Crystal record: BaCo2H6 (P6/mmm)

BaCo2H6 was modelled from BaCo2F6 (P-31m) by replacing F by H.

r2SCAN: meta-GGA DFT (VASP), gave the structure
PBEsol: plane-wave DFT (GPAW), relaxed for itself

Computing times, on virtual CPUs of a shared Intel Xeon server
Method | k-points | One run
r2SCAN (VASP) | 7×7×6 | not given
PBEsol (GPAW) | 7×7×6 | 78 s on 2 CPUs
rSCAN (Quantum ESPRESSO) | 7×7×6 | not given
HSE12 (VASP) | 4×4×4 | not given
PBEsol+DMFT (w2dynamics) | 8×8×8 | not given
One run is the wall time to compute the 9-atom cell from scratch, at fixed geometry with those k-points, plus any analysis of its bands, orbitals and charges, which differs between methods. DMFT's k-points and times are for primitive cells, which can have fewer atoms, and one run covers its bands and all the iterations of its loop.

r2SCAN tends to overstate a metal's moments. Optical values are for the mean permittivity over polarisations, from direct transitions, broadened by 0.1 eV or more, and lack excitons, local fields and phonons. They have a k-mesh of their own (10×10×8), which can leave them a few per cent off. Free electrons have Gaussian fillings of 0.2 eV here, and an assumed damping of 0.1 eV. In tests on known metals, the reflectance of orange or red light was typically 5 points off, but up to 30 in coloured ones such as copper and gold. In tests on known crystals, the index and extinction at 193 nm were typically 0.1 off, and at times 0.6. The density of states is a broadened average over interpolated bands, and can be 20% or more from the value at the Fermi level itself. The spins were started parallel, and another order may lie lower.

The crystal is hexagonal (P6/mmm). Its primitive cell in POSCAR format:
BaCo2H6
1.0
4.5273 0 0
-2.2637 3.9208 0
0 0 4.9847
H Co Ba
6 2 1
Direct
0.5 0 0.301
0.5 0 0.699
0 0.5 0.301
0 0.5 0.699
0.5 0.5 0.301
0.5 0.5 0.699
0.3333 0.6667 0.5
0.6667 0.3333 0.5
0 0 0

Property | r2SCAN | PBEsol
Formation energy (eV/atom) | −0.241 | −0.278
Spin moment per atom (μB) | 0.30 | 0.26
Volume per atom (Å³) | 9.83 | 9.58
Reflectance at 589 nm (%) | 24.3 | 18.7
Refractive index at 589 nm | 1.30 | 1.28
Extinction coefficient at 193 nm | 1.03 | 1.23
Density of states at E_F (states/eV per atom) | 0.31 | 0.32

It has no band gap in r2SCAN, and the states at the Fermi level are mainly Co d. The hybrid HSE06 in the program VASP has no result, as it failed a test of convergence. Dynamical mean-field theory (PBEsol+DMFT in w2dynamics; U = 8.1 eV and J = 0.88 eV on Co d) describes the paramagnet at 600 K. Such results depend on U and J. The paramagnet is a Fermi liquid. It has a mass enhancement of 2.2 and no large unscreened d moment.